LuNbSe4 (P2/c)

LuNbSe4 was derived from LuTaO4 (P2/c) by replacing O by Se, then replacing Ta by Nb.

Method
HSE06: hybrid DFT (our DFT code), gave the structure
r2SCAN: meta-GGA DFT (our DFT code), relaxed for itself
PET-MAD-S 1.6: machine-learned potential, relaxed for itself
PBEsol: plane-wave DFT (our DFT code), relaxed for itself

Computing times, on virtual CPUs of a shared AMD EPYC server
Method | k-points | One run
HSE06 (our DFT code) | 3×3×3 | 71 s on 2 CPUs
PBEsol (our DFT code) | 4×4×4 | 82 s on 1 CPU
r2SCAN (our DFT code) | 4×4×4 | 97 s on 1 CPU
DD-r2SCANH (VASP) | 2×2×2 | not given
PET-MAD-S 1.6 | n/a | under 1 s on 1 CPU
PBEsol+DMFT (w2dynamics) | 6×6×6 | not given
One run is the wall time to compute the 12-atom cell from scratch, at fixed geometry with those k-points, plus any analysis of its bands, orbitals and charges, which differs between methods. One run of DD-r2SCANH (VASP) leaves out the run for its permittivity. Semilocal runs correct the energies, forces and stresses of HSE06 (our DFT code) for a coarse k-mesh, and a single run's time leaves them out. DMFT's k-points and times are for primitive cells, which can have fewer atoms, and one run covers its bands and all the iterations of its loop.

The HSE06 k-mesh is coarse, which can put its gap about 0.05 eV off.

Properties
Band gap (eV): HSE06 gives 0.83, r2SCAN gives 0.46, PBEsol gives 0.14
Formation energy (eV/atom): HSE06 gives −1.189, r2SCAN gives −1.226, PET-MAD-S 1.6 gives −1.243, PBEsol gives −1.035
Volume per atom (Å³): HSE06 gives 24.37, r2SCAN gives 24.43, PET-MAD-S 1.6 gives 24.38, PBEsol gives 23.47
Bulk modulus (GPa): PET-MAD-S 1.6 gives 70
Harmonic-mean electron mass (m_e): r2SCAN gives 1.118
Harmonic-mean hole mass (m_e): r2SCAN gives 0.31

In HSE06 the gap is indirect. Dynamical mean-field theory (PBEsol+DMFT in w2dynamics; U = 3 eV and J = 0.48 eV on Nb d; a static U of 3 eV on Se p; no 4f states) describes the paramagnet at 600 K. Such results depend on U and J, and a gap is typically 0.6 eV off. The paramagnet is an insulator, whose states are 6% Nb d just below the gap and 68% just above. It has a gap of about 0.5 eV and no large unscreened d moment.

Stability
At 0 K, HSE06 finds no imaginary vibration at the zone centre, though PBEsol finds it unstable, with imaginary vibration at the zone centre (down to 28i cm⁻¹).

Structure
data_LuNbSe4
_symmetry_space_group_name_H-M 'P2/c'
_symmetry_Int_Tables_number 13
_cell_length_a 6.498
_cell_length_b 6.887
_cell_length_c 6.739
_cell_angle_alpha 90
_cell_angle_beta 104.14
_cell_angle_gamma 90
loop_
_atom_site_label
_atom_site_fract_x
_atom_site_fract_y
_atom_site_fract_z
Se1 0.2312 0.077 0.1264
Se2 0.2577 0.4331 0.4883
Lu1 0 0.2485 0.75
Nb1 0.5 0.3226 0.25

Lu has 8 Se at 2.87 to 3.00 Å; Nb has 6 Se at 2.43 to 2.66 Å.